Crystal record: Ge2Bi2S5 (Cm)

This crystal was derived from Ge2Bi2Te5 (Cm; itself made from Ge2Sb2Te5 by substitution) by replacing Te by S.

How was it computed?
r2SCAN: meta-GGA DFT (VASP), gave the structure
PBEsol: plane-wave DFT (VASP), relaxed for itself
PET-MAD-S 1.6: machine-learned potential, relaxed for itself

Computing times, on virtual CPUs of a shared Intel Xeon server
Method | k-points | One run
r2SCAN (VASP) | 5×5×4 | not given
r2SCAN (GPAW) | 5×5×4 | 15 min on 8 CPUs
PBEsol (VASP) | 5×5×4 | not given
PET-MAD-S 1.6 | n/a | under 1 s on 1 CPU
One run is the wall time to compute the 9-atom cell from scratch, at fixed geometry with those k-points, plus any analysis of its bands, orbitals and charges, which differs between methods.

A machine-learned potential finds that this structure, once disturbed, distorts and gains at least 6 meV per atom. Spin-orbit coupling is left out of the properties listed below, though the crystal holds Bi. The formation energy's elemental references include the S8 molecule.

Where are the atoms?
The crystal is monoclinic (Cm). Its primitive cell in POSCAR format:
Ge2Bi2S5
1.0
0.295 -2.778 6.6048
0.295 2.778 6.6048
-6.5411 0 -6.8355
Ge S Bi
2 5 2
Direct
0.4885 0.4885 0.0082
0.2796 0.2796 0.2187
0.386 0.386 0.5705
0.2148 0.2148 0.7897
0.0157 0.0157 0.0072
0.8017 0.8017 0.2214
0.6045 0.6045 0.364
0.0895 0.0895 0.4082
0.9197 0.9197 0.612

What does the calculation predict?
Property | r2SCAN | PBEsol | PET-MAD-S 1.6
Band gap (eV) | 0.73 | 0.43 | n/a
Formation energy (eV/atom) | −0.281 | −0.296 | −0.312
Volume per atom (Å³) | 25.43 | 24.00 | 26.00
Harmonic-mean electron mass (m_e) | 0.335 | 0.201 | n/a

In r2SCAN the gap is indirect; the valence edge is mainly S p and Ge s; the conduction edge is mainly Bi p.

What is known of its stability?
At 0 K, PET-MAD-S 1.6 finds it unstable, with imaginary vibration at the zone centre (down to 131i cm⁻¹).